Relaxed structures: ReSTe

Hydrostatic pressure was applied to ReSTe. The atoms and the lattice relaxed at each pressure.

ReSTe (R3m), unstable to distortion according to a learned potential, relaxed in PBE+D3(BJ) (GPAW):
{"group": "R3m", "cell": {"a": 3.229, "c": 19.618}, "sites": [["Re", "3a", 0, 0, 0.9891], ["S", "3a", 0, 0, 0.2492], ["Te", "3a", 0, 0, 0.4277]]}

ReSTe (R3m), at 1.5 GPa, relaxed in PBE+D3(BJ) (GPAW):
{"group": "R3m", "cell": {"a": 3.212, "c": 19.341}, "sites": [["Re", "3a", 0, 0, 0.011], ["S", "3a", 0, 0, 0.7522], ["Te", "3a", 0, 0, 0.5707]]}

ReSTe (R3m), at 3 GPa, relaxed in PBE+D3(BJ) (GPAW):
{"group": "R3m", "cell": {"a": 3.198, "c": 19.129}, "sites": [["Re", "3a", 0, 0, 0.0111], ["S", "3a", 0, 0, 0.7533], ["Te", "3a", 0, 0, 0.5696]]}

ReSTe (R3m), at 6 GPa, relaxed in PBE+D3(BJ) (GPAW):
{"group": "R3m", "cell": {"a": 3.171, "c": 18.817}, "sites": [["Re", "3a", 0, 0, 0.0112], ["S", "3a", 0, 0, 0.755], ["Te", "3a", 0, 0, 0.5678]]}
